Relaxed structures: TiSnTe4

In TiSnTe4, one Te atom in 32 was replaced by Se or Bi. All runs used one cell of 48 atoms, in which the atoms and the lattice relaxed.

TiSnTe4 (I-4), relaxed in HSE06 (our DFT code):
{"group": "I-4", "cell": {"a": 6.336, "c": 11.346}, "sites": [["Sn", "2c", 0, 0.5, 0.25], ["Te", "8g", 0.2401, 0.7422, 0.616], ["Ti", "2a", 0, 0, 0]]}

TiSnTe4 (I-4), relaxed in r2SCAN50 (VASP):
{"group": "I-4", "cell": {"a": 6.245, "c": 11.19}, "sites": [["Sn", "2c", 0, 0.5, 0.25], ["Te", "8g", 0.2387, 0.7403, 0.6181], ["Ti", "2a", 0, 0, 0]]}

TiSnTe4 (I-4), relaxed in rev-vdW-DF2 (CP2K):
{"group": "I-4", "cell": {"a": 6.133, "c": 11.588}, "sites": [["Sn", "2c", 0, 0.5, 0.25], ["Te", "8g", 0.2144, 0.7358, 0.6148], ["Ti", "2a", 0, 0, 0]]}

Se substituting for Te in TiSnTe4 (I-4), 1 in 32, relaxed in HSE06 (our DFT code):
48
Lattice="-0.0037 -12.6647 -0.018 12.6862 0.0036 0.0062 -6.3353 6.3479 11.3191" pbc="T T T"
Ti 12.675 -6.326 -0.003
Ti 6.304 -0.11 0.092
Te 7.96 -11.161 1.284
Te 1.643 -11.13 1.285
Te 4.694 -7.868 1.291
Te 11.025 -7.862 1.303
Te 1.637 -4.797 1.305
Te 7.996 -4.769 1.285
Te 11.032 -1.521 1.32
Se 4.905 -1.572 1.354
Sn -0.005 -9.5 2.806
Sn 6.339 -9.506 2.811
Sn 0 -3.155 2.825
Sn 6.366 -3.125 2.803
Te 1.621 -7.847 4.329
Te 7.968 -7.847 4.323
Te -1.637 -4.799 4.349
Te 4.681 -4.757 4.275
Te 1.632 -1.491 4.328
Te -1.64 1.522 4.342
Te 4.695 1.52 4.339
Te 7.974 -1.49 4.351
Ti 3.174 -9.48 5.637
Ti 9.51 -9.486 5.64
Ti 3.164 -3.133 5.642
Ti -3.172 -3.149 5.656
Te 1.518 -4.689 6.936
Te -1.533 -7.958 6.954
Te 4.81 -7.93 6.95
Te 7.882 -4.683 6.988
Te -1.527 -1.614 6.971
Te 4.817 -1.619 6.972
Te 1.524 1.663 6.974
Te 7.859 1.651 6.972
Sn -3.163 -6.331 8.504
Sn 3.157 -6.309 8.478
Sn -3.178 0.019 8.487
Sn 3.17 0.021 8.485
Te -1.469 -4.735 10.006
Te 4.796 -4.669 9.997
Te -4.804 -1.632 10.008
Te 1.528 -1.623 10.001
Te -1.54 1.67 9.996
Te 4.81 1.67 9.997
Te -4.796 4.684 10.031
Te 1.574 4.693 10.049
Ti 6.345 -6.315 11.302
Ti 0 0.031 11.312

Se substituting for Te in TiSnTe4 (I-4), 1 in 32, relaxed in PBEsol (our DFT code):
48
Lattice="-0.0233 -11.9802 -0.0166 11.8916 0.0233 0.0057 -5.9289 5.9938 11.3499" pbc="T T T"
Ti 0.001 -6.001 0.026
Ti 5.928 -5.974 0.016
Ti 0.013 -0.009 0.001
Ti 5.881 -0.106 0.11
Te 7.611 -10.552 1.269
Te 1.74 -10.548 1.265
Te 4.175 -7.427 1.279
Te 10.134 -7.436 1.282
Te 1.74 -4.508 1.273
Te 7.682 -4.491 1.256
Te 10.152 -1.392 1.321
Se 4.38 -1.465 1.366
Sn -0.003 -9.003 2.814
Sn 5.919 -8.965 2.832
Sn 0.004 -2.976 2.842
Sn 5.936 -2.956 2.813
Te 7.487 -7.204 4.335
Te -1.582 -4.729 4.34
Te 4.33 -4.687 4.304
Te 1.523 -7.233 4.351
Te 1.558 -1.217 4.361
Te 7.475 -1.223 4.372
Te -1.57 1.262 4.362
Te 4.354 1.275 4.355
Ti 8.884 -8.951 5.671
Ti 2.972 -8.94 5.685
Ti -2.967 -2.977 5.679
Ti 2.954 -2.962 5.689
Te 1.206 -4.445 6.932
Te -1.261 -7.546 6.962
Te 4.715 -7.486 6.966
Te 7.185 -4.389 6.982
Te -1.231 -1.516 6.959
Te 4.712 -1.545 6.986
Te 1.257 1.59 6.984
Te 7.163 1.566 6.955
Sn -2.992 -5.996 8.523
Sn 2.95 -5.961 8.507
Sn -2.982 0.015 8.51
Sn 2.974 0.012 8.528
Te -1.346 -4.309 10.023
Te 4.513 -4.227 10.043
Te -4.514 -1.747 10.048
Te 1.386 -1.731 10.032
Te -1.388 1.752 10.01
Te 4.573 1.75 10.029
Te -4.502 4.218 10.065
Te 1.466 4.259 10.094

Se substituting for Te in TiSnTe4 (I-4), 1 in 32, relaxed in r2SCAN (our DFT code):
48
Lattice="-0.0047 -12.5225 -0.0162 12.5398 0.0047 0.0041 -6.2637 6.2743 11.4878" pbc="T T T"
Ti 12.535 -6.257 -0.004
Ti 6.223 -0.108 0.093
Te 1.666 -11.014 1.313
Te 7.9 -11.038 1.311
Te 4.599 -7.774 1.317
Te 10.864 -7.771 1.328
Te 1.66 -4.743 1.328
Te 7.937 -4.719 1.312
Te 10.867 -1.5 1.345
Se 4.802 -1.548 1.378
Sn -0.001 -9.397 2.848
Sn 6.279 -3.087 2.838
Sn 6.263 -9.396 2.855
Sn 0.001 -3.121 2.867
Te 4.625 -4.744 4.339
Te 1.608 -7.723 4.388
Te 7.878 -7.718 4.382
Te -1.625 -4.783 4.404
Te 1.624 -1.438 4.38
Te 7.877 -1.438 4.406
Te -1.625 1.469 4.399
Te 4.637 1.465 4.396
Ti 3.14 -9.375 5.725
Ti 9.399 -9.377 5.724
Ti 3.126 -3.101 5.727
Ti 9.402 -3.109 5.742
Te 1.459 -4.636 7.047
Te -1.478 -7.872 7.067
Te 4.792 -7.843 7.063
Te 7.75 -4.626 7.094
Te -1.474 -1.598 7.078
Te 4.799 -1.61 7.083
Te 1.471 1.648 7.087
Te 7.73 1.637 7.078
Sn -3.131 -6.261 8.63
Sn 3.117 -6.239 8.606
Sn -3.141 0.021 8.613
Sn 3.134 0.017 8.612
Te 4.741 -4.582 10.144
Te 1.504 -1.645 10.142
Te -1.52 1.69 10.141
Te 4.762 1.683 10.139
Te -1.457 -4.645 10.155
Te -4.746 -1.655 10.15
Te -4.738 4.59 10.178
Te 1.543 4.604 10.189
Ti -0.003 0.029 11.479
Ti 6.276 6.275 11.486

Se substituting for Te in TiSnTe4 (I-4), 1 in 32, relaxed in r2SCAN50 (VASP):
48
Lattice="-0.005 -12.4635 -0.0095 12.4765 0.005 0.0018 -6.2337 6.239 11.1651" pbc="T T T"
Ti 6.228 -6.217 -0.004
Ti 6.188 -0.103 0.088
Te 1.63 -10.965 1.301
Te 7.841 -10.999 1.296
Te 4.598 -7.732 1.298
Te 10.83 -7.724 1.312
Te 1.627 -4.74 1.314
Te 7.873 -4.709 1.302
Se 4.798 -1.544 1.349
Te 10.838 -1.485 1.323
Sn 6.231 -9.355 2.774
Sn -0.005 -9.349 2.777
Sn 0.002 -3.11 2.786
Sn 6.248 -3.074 2.762
Te 7.844 -7.71 4.242
Te 4.605 -4.705 4.204
Te 1.631 -1.462 4.235
Te 4.601 1.48 4.245
Te 1.611 -7.711 4.253
Te -1.626 -4.733 4.264
Te 7.843 -1.453 4.267
Te -1.627 1.484 4.258
Ti 3.119 -9.337 5.57
Ti 9.352 -9.333 5.568
Ti 3.114 -3.095 5.567
Ti 9.349 -3.095 5.583
Te -1.488 -7.842 6.884
Te 4.739 -7.823 6.894
Te 1.475 -4.594 6.886
Te 7.733 -4.612 6.904
Te -1.49 -1.615 6.91
Te 4.748 -1.607 6.898
Te 1.482 1.637 6.897
Te 7.718 1.643 6.904
Sn -3.109 -6.232 8.388
Sn 3.097 -6.213 8.372
Sn -3.124 0.017 8.375
Sn 3.114 0.014 8.372
Te 4.736 -4.591 9.838
Te -4.744 -1.623 9.84
Te 1.487 -1.618 9.844
Te -1.507 1.657 9.847
Te 4.736 1.652 9.839
Te -1.453 -4.643 9.867
Te -4.699 4.591 9.887
Te 1.505 4.603 9.866
Ti 6.23 0.015 11.16
Ti -6.23 6.231 11.161

Se substituting for Te in TiSnTe4 (I-4), 1 in 32, relaxed in rev-vdW-DF2 (CP2K):
48
Lattice="-0.0125 -12.2472 -0.0159 12.2342 0.0124 0.0018 -6.1092 6.132 11.5754" pbc="T T T"
Ti 0.005 -6.125 0.003
Ti 6.099 -6.108 -0.002
Ti 6.063 -0.105 0.1
Te 1.763 -10.835 1.307
Te 7.818 -10.816 1.298
Te 4.348 -7.574 1.304
Te 10.481 -7.568 1.312
Te 1.757 -4.646 1.302
Te 7.855 -4.639 1.302
Te 10.484 -1.421 1.337
Se 4.535 -1.46 1.372
Sn 0.009 -9.205 2.863
Sn 6.101 -9.178 2.884
Sn 0.006 -3.051 2.893
Sn 6.097 -3.011 2.857
Te 1.602 -7.43 4.433
Te 7.716 -7.409 4.434
Te -1.63 -4.804 4.445
Te 4.459 -4.767 4.395
Te 1.62 -1.285 4.446
Te -1.629 1.318 4.444
Te 4.481 1.318 4.449
Te 7.712 -1.284 4.451
Ti 3.06 -9.16 5.778
Ti 9.16 -9.16 5.768
Ti -3.061 -3.046 5.78
Ti 3.046 -3.035 5.787
Te -1.323 -7.729 7.096
Te 4.8 -7.69 7.101
Te 1.287 -4.505 7.085
Te 7.428 -4.48 7.114
Te -1.313 -1.589 7.104
Te 4.809 -1.607 7.12
Te 1.317 1.646 7.12
Te 7.416 1.639 7.106
Sn -3.068 -6.124 8.691
Sn 3.031 -6.102 8.679
Sn -3.067 0.017 8.679
Sn 3.058 0.014 8.685
Te -1.386 -4.429 10.245
Te 4.657 -4.354 10.24
Te -4.668 -1.751 10.244
Te 1.421 -1.733 10.237
Te -1.438 1.774 10.227
Te 4.695 1.767 10.233
Te -4.648 4.358 10.274
Te 1.469 4.371 10.286
Ti -6.104 6.124 11.568
